Relaxed structures: Al4NP3

In Al4NP3, one Al atom in 24 (next to 4 P) was replaced by Zn, Ga or Pb. All runs used one cell of 48 atoms, in which the atoms and the lattice relaxed.

Al4NP3 (Amm2), relaxed in r2SCAN+SOC:
{"group": "Amm2", "cell": {"a": 3.672, "b": 7.388, "c": 10.374}, "sites": [["Al", "2b", 0.5, 0, 0.0234], ["Al", "2b", 0.5, 0, 0.4993], ["Al", "4d", 0, 0.2187, 0.2363], ["N", "2a", 0, 0, 0.1274], ["P", "2a", 0, 0, 0.63], ["P", "4e", 0.5, 0.2471, 0.8736]]}

Al4NP3 (Amm2), relaxed in HSE06:
{"group": "Amm2", "cell": {"a": 3.668, "b": 7.377, "c": 10.367}, "sites": [["Al", "2b", 0.5, 0, 0.024], ["Al", "2b", 0.5, 0, 0.4989], ["Al", "4d", 0, 0.2187, 0.2364], ["N", "2a", 0, 0, 0.1275], ["P", "2a", 0, 0, 0.6295], ["P", "4e", 0.5, 0.2465, 0.8737]]}

Al4NP3 (Amm2), relaxed in HSE12:
{"group": "Amm2", "cell": {"a": 3.664, "b": 7.365, "c": 10.347}, "sites": [["Al", "2b", 0.5, 0, 0.0238], ["Al", "2b", 0.5, 0, 0.4991], ["Al", "4d", 0, 0.2186, 0.2364], ["N", "2a", 0, 0, 0.1276], ["P", "2a", 0, 0, 0.6294], ["P", "4e", 0.5, 0.2467, 0.8737]]}

Zn substituting for Al (next to 4 P) in Al4NP3 (Amm2), 1 in 24, relaxed in r2SCAN:
{"group": "C2", "cell": {"a": 16.38, "b": 10.365, "c": 10.41, "beta": 107.82}, "sites": [["Al", "2a", 0, 0.0817, 0], ["Al", "2a", 0, 0.6071, 0], ["Al", "2b", 0, 0.1077, 0.5], ["Al", "4c", 0.0094, 0.3207, 0.2718], ["Al", "4c", 0.0102, 0.8182, 0.7702], ["Al", "4c", 0.1556, 0.3207, 0.5629], ["Al", "4c", 0.1559, 0.8192, 0.0619], ["Al", "4c", 0.1658, 0.5822, 0.3342], ["Al", "4c", 0.1664, 0.1078, 0.3335], ["Al", "4c", 0.1665, 0.6051, 0.8327], ["Al", "4c", 0.1665, 0.0818, 0.8325], ["Al", "4c", 0.1769, 0.8184, 0.6036], ["Al", "4c", 0.1772, 0.3192, 0.1049], ["N", "4c", 0.083, 0.2114, 0.4169], ["N", "4c", 0.0831, 0.7104, 0.9168], ["N", "4c", 0.2495, 0.2107, 0.2506], ["P", "4c", 0.0819, 0.4573, 0.1645], ["P", "4c", 0.0821, 0.957, 0.6638], ["P", "4c", 0.0828, 0.7138, 0.4176], ["P", "4c", 0.0834, 0.2135, 0.9168], ["P", "4c", 0.0844, 0.9572, 0.1693], ["P", "4c", 0.0849, 0.4587, 0.6692], ["P", "4c", 0.2488, 0.9578, 0.4975], ["P", "4c", 0.2494, 0.4569, 0.9988], ["P", "4c", 0.2497, 0.7139, 0.2504], ["Zn", "2b", 0, 0.5795, 0.5]]}

Zn substituting for Al (next to 4 P) in Al4NP3 (Amm2), 1 in 24, relaxed in PBEsol:
{"group": "C2", "cell": {"a": 16.274, "b": 10.362, "c": 10.4, "beta": 107.52}, "sites": [["Al", "2a", 0, 0.0811, 0], ["Al", "2a", 0, 0.6087, 0], ["Al", "2b", 0, 0.1091, 0.5], ["Al", "4c", 0.0092, 0.3192, 0.272], ["Al", "4c", 0.0105, 0.8181, 0.7711], ["Al", "4c", 0.1553, 0.3196, 0.5622], ["Al", "4c", 0.1557, 0.8188, 0.0613], ["Al", "4c", 0.1648, 0.5809, 0.3349], ["Al", "4c", 0.1664, 0.1094, 0.3334], ["Al", "4c", 0.1665, 0.6069, 0.8328], ["Al", "4c", 0.1672, 0.0813, 0.8325], ["Al", "4c", 0.177, 0.8178, 0.6042], ["Al", "4c", 0.1773, 0.3186, 0.1056], ["N", "4c", 0.083, 0.2104, 0.4167], ["N", "4c", 0.0832, 0.7097, 0.9168], ["N", "4c", 0.2497, 0.2098, 0.2506], ["P", "4c", 0.0812, 0.4573, 0.1638], ["P", "4c", 0.0815, 0.7154, 0.4183], ["P", "4c", 0.0818, 0.9577, 0.6633], ["P", "4c", 0.0838, 0.2145, 0.917], ["P", "4c", 0.0848, 0.9576, 0.17], ["P", "4c", 0.0851, 0.4589, 0.6698], ["P", "4c", 0.2484, 0.9579, 0.4964], ["P", "4c", 0.2487, 0.4571, 0.9979], ["P", "4c", 0.2489, 0.7152, 0.2512], ["Zn", "2b", 0, 0.5767, 0.5]]}

Zn substituting for Al (next to 4 P) in Al4NP3 (Amm2), 1 in 24, relaxed in HSE06:
{"group": "C2", "cell": {"a": 16.329, "b": 10.377, "c": 10.395, "beta": 107.71}, "sites": [["Al", "2a", 0, 0.0813, 0], ["Al", "2a", 0, 0.6075, 0], ["Al", "2b", 0, 0.108, 0.5], ["Al", "4c", 0.0095, 0.3199, 0.2717], ["Al", "4c", 0.0104, 0.8186, 0.7709], ["Al", "4c", 0.1555, 0.3202, 0.5627], ["Al", "4c", 0.1558, 0.819, 0.0617], ["Al", "4c", 0.1652, 0.5818, 0.3343], ["Al", "4c", 0.1663, 0.6054, 0.8326], ["Al", "4c", 0.1666, 0.1081, 0.3336], ["Al", "4c", 0.1667, 0.0817, 0.8326], ["Al", "4c", 0.1771, 0.8186, 0.604], ["Al", "4c", 0.1774, 0.319, 0.1053], ["N", "4c", 0.0831, 0.7103, 0.9168], ["N", "4c", 0.0831, 0.211, 0.4168], ["N", "4c", 0.2497, 0.2105, 0.2506], ["P", "4c", 0.0818, 0.4573, 0.1644], ["P", "4c", 0.082, 0.9575, 0.664], ["P", "4c", 0.0827, 0.7156, 0.4172], ["P", "4c", 0.0836, 0.2137, 0.9171], ["P", "4c", 0.0846, 0.9576, 0.1692], ["P", "4c", 0.0851, 0.4577, 0.6701], ["P", "4c", 0.249, 0.958, 0.4975], ["P", "4c", 0.2492, 0.4571, 0.9987], ["P", "4c", 0.2494, 0.7139, 0.2505], ["Zn", "2b", 0, 0.5786, 0.5]]}

Ga substituting for Al (next to 4 P) in Al4NP3 (Amm2), 1 in 24, relaxed in r2SCAN:
{"group": "C2", "cell": {"a": 16.455, "b": 10.362, "c": 10.412, "beta": 108.12}, "sites": [["Al", "2a", 0, 0.0833, 0], ["Al", "2a", 0, 0.6063, 0], ["Al", "2b", 0, 0.1063, 0.5], ["Al", "4c", 0.0105, 0.8196, 0.7711], ["Al", "4c", 0.0106, 0.3197, 0.2712], ["Al", "4c", 0.156, 0.3198, 0.5622], ["Al", "4c", 0.156, 0.8196, 0.062], ["Al", "4c", 0.1666, 0.6061, 0.8332], ["Al", "4c", 0.1667, 0.083, 0.8333], ["Al", "4c", 0.1667, 0.1064, 0.3333], ["Al", "4c", 0.1668, 0.5832, 0.3333], ["Al", "4c", 0.1772, 0.8196, 0.6043], ["Al", "4c", 0.1773, 0.3195, 0.1046], ["Ga", "2b", 0, 0.5836, 0.5], ["N", "4c", 0.0833, 0.7103, 0.9166], ["N", "4c", 0.0833, 0.2104, 0.4167], ["N", "4c", 0.2499, 0.7103, 0.7499], ["P", "4c", 0.0826, 0.9566, 0.665], ["P", "4c", 0.0826, 0.4568, 0.1651], ["P", "4c", 0.0834, 0.7139, 0.4167], ["P", "4c", 0.0834, 0.214, 0.9166], ["P", "4c", 0.0839, 0.457, 0.6679], ["P", "4c", 0.0841, 0.9568, 0.1683], ["P", "4c", 0.2492, 0.4567, 0.9984], ["P", "4c", 0.2492, 0.9568, 0.4983], ["P", "4c", 0.2499, 0.2142, 0.7501]]}

Ga substituting for Al (next to 4 P) in Al4NP3 (Amm2), 1 in 24, relaxed in PBEsol:
{"group": "C2", "cell": {"a": 16.371, "b": 10.375, "c": 10.382, "beta": 107.88}, "sites": [["Al", "2a", 0, 0.0814, 0], ["Al", "2a", 0, 0.6086, 0], ["Al", "2b", 0, 0.1087, 0.5], ["Al", "4c", 0.0104, 0.8191, 0.7709], ["Al", "4c", 0.0105, 0.3192, 0.271], ["Al", "4c", 0.156, 0.3193, 0.5623], ["Al", "4c", 0.156, 0.8192, 0.0621], ["Al", "4c", 0.1666, 0.6085, 0.8332], ["Al", "4c", 0.1667, 0.1088, 0.3333], ["Al", "4c", 0.1667, 0.0812, 0.8333], ["Al", "4c", 0.1668, 0.5813, 0.3333], ["Al", "4c", 0.1772, 0.8191, 0.6042], ["Al", "4c", 0.1773, 0.3191, 0.1045], ["Ga", "2b", 0, 0.5816, 0.5], ["N", "4c", 0.0833, 0.7101, 0.9166], ["N", "4c", 0.0833, 0.2103, 0.4167], ["N", "4c", 0.25, 0.7101, 0.7499], ["P", "4c", 0.0817, 0.957, 0.6633], ["P", "4c", 0.0817, 0.4571, 0.1634], ["P", "4c", 0.0833, 0.7136, 0.4167], ["P", "4c", 0.0834, 0.2139, 0.9166], ["P", "4c", 0.0847, 0.4575, 0.6695], ["P", "4c", 0.085, 0.9572, 0.1701], ["P", "4c", 0.2483, 0.457, 0.9966], ["P", "4c", 0.2483, 0.9571, 0.4965], ["P", "4c", 0.25, 0.2141, 0.7501]]}

Ga substituting for Al (next to 4 P) in Al4NP3 (Amm2), 1 in 24, relaxed in HSE06:
{"group": "C2", "cell": {"a": 16.419, "b": 10.375, "c": 10.4, "beta": 108.11}, "sites": [["Al", "2a", 0, 0.0822, 0], ["Al", "2a", 0, 0.6071, 0], ["Al", "2b", 0, 0.1073, 0.5], ["Al", "4c", 0.0103, 0.8197, 0.7708], ["Al", "4c", 0.0104, 0.3197, 0.2708], ["Al", "4c", 0.1562, 0.8197, 0.0623], ["Al", "4c", 0.1562, 0.3197, 0.5626], ["Al", "4c", 0.1666, 0.607, 0.8333], ["Al", "4c", 0.1667, 0.0821, 0.8334], ["Al", "4c", 0.1667, 0.1073, 0.3334], ["Al", "4c", 0.1668, 0.5822, 0.3333], ["Al", "4c", 0.1771, 0.8197, 0.6041], ["Al", "4c", 0.1772, 0.3197, 0.1043], ["Ga", "2b", 0, 0.5825, 0.5], ["N", "4c", 0.0833, 0.7108, 0.9166], ["N", "4c", 0.0833, 0.2109, 0.4167], ["N", "4c", 0.25, 0.7108, 0.7499], ["P", "4c", 0.0822, 0.9571, 0.6643], ["P", "4c", 0.0822, 0.4571, 0.1644], ["P", "4c", 0.0834, 0.2128, 0.9167], ["P", "4c", 0.0835, 0.7129, 0.4165], ["P", "4c", 0.0844, 0.4571, 0.669], ["P", "4c", 0.0846, 0.9572, 0.169], ["P", "4c", 0.2488, 0.457, 0.9976], ["P", "4c", 0.2488, 0.9571, 0.4976], ["P", "4c", 0.25, 0.2129, 0.7501]]}

Ga substituting for Al (next to 4 P) in Al4NP3 (Amm2), 1 in 24, relaxed in HSE12:
{"group": "C2", "cell": {"a": 16.385, "b": 10.349, "c": 10.39, "beta": 108.11}, "sites": [["Al", "2a", 0, 0.0819, 0], ["Al", "2a", 0, 0.6079, 0], ["Al", "2b", 0, 0.1079, 0.5], ["Al", "4c", 0.0102, 0.8196, 0.7706], ["Al", "4c", 0.0102, 0.3195, 0.2705], ["Al", "4c", 0.1562, 0.8195, 0.0626], ["Al", "4c", 0.1563, 0.3196, 0.5629], ["Al", "4c", 0.1666, 0.0817, 0.8332], ["Al", "4c", 0.1666, 0.6075, 0.8333], ["Al", "4c", 0.1667, 0.5819, 0.3332], ["Al", "4c", 0.1667, 0.1081, 0.3333], ["Al", "4c", 0.1769, 0.3194, 0.1042], ["Al", "4c", 0.177, 0.8197, 0.6037], ["Ga", "2b", 0, 0.5822, 0.5], ["N", "4c", 0.0833, 0.7113, 0.9165], ["N", "4c", "1/12", 0.2114, 0.4168], ["N", "4c", 0.2499, 0.7113, 0.7498], ["P", "4c", 0.0819, 0.9569, 0.6639], ["P", "4c", 0.0819, 0.4571, 0.1641], ["P", "4c", 0.0834, 0.2123, 0.9168], ["P", "4c", 0.0835, 0.7127, 0.4165], ["P", "4c", 0.0846, 0.457, 0.6693], ["P", "4c", 0.0847, 0.9573, 0.1693], ["P", "4c", 0.2487, 0.4569, 0.9976], ["P", "4c", 0.2488, 0.9573, 0.4973], ["P", "4c", 0.25, 0.7123, 0.2498]]}

Pb substituting for Al (next to 4 P) in Al4NP3 (Amm2), 1 in 24, relaxed in r2SCAN:
{"group": "C2", "cell": {"a": 16.514, "b": 10.403, "c": 10.477, "beta": 108.18}, "sites": [["Al", "2a", 0, 0.0817, 0], ["Al", "2a", 0, 0.6098, 0], ["Al", "2b", 0, 0.1087, 0.5], ["Al", "4c", 0.0111, 0.3149, 0.2687], ["Al", "4c", 0.0121, 0.8224, 0.7757], ["Al", "4c", 0.157, 0.8192, 0.0634], ["Al", "4c", 0.1576, 0.3148, 0.5617], ["Al", "4c", 0.1656, 0.0807, 0.8332], ["Al", "4c", 0.1669, 0.1089, 0.3322], ["Al", "4c", 0.1678, 0.5803, 0.3301], ["Al", "4c", 0.1689, 0.6119, 0.838], ["Al", "4c", 0.1759, 0.3194, 0.1033], ["Al", "4c", 0.1802, 0.8225, 0.6078], ["N", "4c", 0.0832, 0.2104, 0.4165], ["N", "4c", 0.084, 0.7119, 0.9175], ["N", "4c", 0.2493, 0.2119, 0.2491], ["P", "4c", 0.0809, 0.4566, 0.1639], ["P", "4c", 0.0819, 0.9557, 0.6633], ["P", "4c", 0.0833, 0.2111, 0.9174], ["P", "4c", 0.0851, 0.9573, 0.1683], ["P", "4c", 0.0907, 0.7257, 0.4092], ["P", "4c", 0.0918, 0.4466, 0.6834], ["P", "4c", 0.249, 0.4565, 0.9987], ["P", "4c", 0.2492, 0.2112, 0.7514], ["P", "4c", 0.2496, 0.458, 0.5028], ["Pb", "2b", 0, 0.5843, 0.5]]}

Pb substituting for Al (next to 4 P) in Al4NP3 (Amm2), 1 in 24, relaxed in PBEsol:
{"group": "C2", "cell": {"a": 16.477, "b": 10.371, "c": 10.464, "beta": 108.08}, "sites": [["Al", "2a", 0, 0.0814, 0], ["Al", "2a", 0, 0.6109, 0], ["Al", "2b", 0, 0.1097, 0.5], ["Al", "4c", 0.0112, 0.3148, 0.2692], ["Al", "4c", 0.0124, 0.8221, 0.7761], ["Al", "4c", 0.1569, 0.8188, 0.0632], ["Al", "4c", 0.1574, 0.3145, 0.5613], ["Al", "4c", 0.1655, 0.0802, 0.8331], ["Al", "4c", 0.1667, 0.1099, 0.3323], ["Al", "4c", 0.1678, 0.58, 0.33], ["Al", "4c", 0.169, 0.613, 0.8379], ["Al", "4c", 0.176, 0.3191, 0.1036], ["Al", "4c", 0.1805, 0.8223, 0.6084], ["N", "4c", 0.0832, 0.2093, 0.4164], ["N", "4c", 0.0841, 0.7109, 0.9176], ["N", "4c", 0.2492, 0.2109, 0.2489], ["P", "4c", 0.0804, 0.4565, 0.1631], ["P", "4c", 0.0815, 0.9555, 0.6624], ["P", "4c", 0.0833, 0.2118, 0.9173], ["P", "4c", 0.0854, 0.9572, 0.1691], ["P", "4c", 0.0911, 0.7272, 0.4089], ["P", "4c", 0.0923, 0.4465, 0.6842], ["P", "4c", 0.2486, 0.4563, 0.998], ["P", "4c", 0.2491, 0.2119, 0.7513], ["P", "4c", 0.25, 0.9581, 0.4964], ["Pb", "2b", 0, 0.5847, 0.5]]}

Pb substituting for Al (next to 4 P) in Al4NP3 (Amm2), 1 in 24, relaxed in r2SCAN+SOC:
{"group": "C2", "cell": {"a": 16.511, "b": 10.402, "c": 10.476, "beta": 108.18}, "sites": [["Al", "2a", 0, 0.0817, 0], ["Al", "2a", 0, 0.6098, 0], ["Al", "2b", 0, 0.1087, 0.5], ["Al", "4c", 0.0111, 0.315, 0.2688], ["Al", "4c", 0.0121, 0.8224, 0.7756], ["Al", "4c", 0.157, 0.8192, 0.0634], ["Al", "4c", 0.1576, 0.3148, 0.5617], ["Al", "4c", 0.1657, 0.0807, 0.8332], ["Al", "4c", 0.1669, 0.109, 0.3322], ["Al", "4c", 0.1678, 0.5803, 0.3301], ["Al", "4c", 0.1689, 0.6119, 0.838], ["Al", "4c", 0.1759, 0.3194, 0.1032], ["Al", "4c", 0.1801, 0.8225, 0.6078], ["N", "4c", 0.0832, 0.2104, 0.4165], ["N", "4c", 0.084, 0.7119, 0.9175], ["N", "4c", 0.2493, 0.2119, 0.249], ["P", "4c", 0.0809, 0.4566, 0.1639], ["P", "4c", 0.0819, 0.9557, 0.6633], ["P", "4c", 0.0833, 0.2111, 0.9174], ["P", "4c", 0.0851, 0.9573, 0.1684], ["P", "4c", 0.0906, 0.7254, 0.4094], ["P", "4c", 0.0916, 0.4468, 0.6831], ["P", "4c", 0.2489, 0.4565, 0.9987], ["P", "4c", 0.2492, 0.2112, 0.7513], ["P", "4c", 0.2497, 0.458, 0.5029], ["Pb", "2b", 0, 0.5842, 0.5]]}

Pb substituting for Al (next to 4 P) in Al4NP3 (Amm2), 1 in 24, relaxed in HSE06:
{"group": "C2", "cell": {"a": 16.503, "b": 10.385, "c": 10.461, "beta": 108.09}, "sites": [["Al", "2a", 0, 0.0812, 0], ["Al", "2a", 0, 0.6104, 0], ["Al", "2b", 0, 0.1092, 0.5], ["Al", "4c", 0.0112, 0.315, 0.269], ["Al", "4c", 0.0123, 0.8223, 0.7759], ["Al", "4c", 0.1568, 0.8192, 0.0633], ["Al", "4c", 0.1574, 0.3148, 0.5616], ["Al", "4c", 0.1656, 0.0801, 0.8331], ["Al", "4c", 0.1669, 0.1095, 0.3323], ["Al", "4c", 0.1678, 0.5798, 0.3302], ["Al", "4c", 0.1689, 0.6126, 0.838], ["Al", "4c", 0.1761, 0.3194, 0.1033], ["Al", "4c", 0.1803, 0.8223, 0.608], ["N", "4c", 0.0832, 0.2103, 0.4166], ["N", "4c", 0.084, 0.7117, 0.9176], ["N", "4c", 0.2493, 0.2118, 0.2489], ["P", "4c", 0.0808, 0.4566, 0.1636], ["P", "4c", 0.0817, 0.9557, 0.6628], ["P", "4c", 0.0833, 0.2111, 0.9172], ["P", "4c", 0.0852, 0.9574, 0.1688], ["P", "4c", 0.0904, 0.7252, 0.4094], ["P", "4c", 0.0919, 0.4471, 0.6837], ["P", "4c", 0.2488, 0.4565, 0.9983], ["P", "4c", 0.2492, 0.2112, 0.7513], ["P", "4c", 0.2499, 0.458, 0.5033], ["Pb", "2b", 0, 0.5834, 0.5]]}
